Crystal record: Rb8SeS3 (Pm-3m)

This crystal was derived from Rb2Se (Fm-3m) by replacing 75% of the Se by S in an ordered pattern.

PBE: plane-wave DFT (Quantum ESPRESSO), gave the structure
HSE06@PBE: hybrid DFT (GPAW), at the PBE geometry
PET-MAD-S 1.6+D3(BJ): machine-learned potential, relaxed for itself

Computing times, on virtual CPUs of a shared server
Method | k-points | One run
PBE (Quantum ESPRESSO) | 4×4×4 | 3.2 min on 2 CPUs
HSE06@PBE (GPAW) | 2×2×2 | not given
PET-MAD-S 1.6+D3(BJ) | n/a | under 1 s on 1 CPU
One run is the wall time to compute the 12-atom cell from scratch, at fixed geometry with those k-points, plus any analysis of its bands, orbitals and charges, which differs between methods.

The formation energy's elemental references include the S8 molecule.

{"space_group": "Pm-3m (No. 221)", "abc_angstrom": [7.902, 7.902, 7.902], "angles": [90, 90, 90], "sites": [["S", "3d", 0, 0, 0.5], ["Se", "1b", 0.5, 0.5, 0.5], ["Rb", "8g", 0.2467, 0.2467, 0.2467]]}

At 0 K, PBE finds no imaginary vibration at the zone centre.

Property | Method and value
Band gap (eV) | PBE gives 1.90, HSE06@PBE gives 2.78
Formation energy (eV/atom) | PBE gives −1.032, PET-MAD-S 1.6+D3(BJ) gives −1.291
Volume per atom (Å³) | PBE gives 41.12, PET-MAD-S 1.6+D3(BJ) gives 38.96
Mean static permittivity | PBE gives 6.6
Bulk modulus (GPa) | PBE gives 15, PET-MAD-S 1.6+D3(BJ) gives 18
Harmonic-mean electron mass (m_e) | PBE gives 0.336
Mean electronic permittivity | PBE gives 3.22
Shear modulus (GPa) | PBE gives 7, PET-MAD-S 1.6+D3(BJ) gives 7
Debye temperature from elasticity (K) | PBE gives 153, PET-MAD-S 1.6+D3(BJ) gives 153

In PBE the gap is direct in this ordered cell; the valence edge is mainly S p.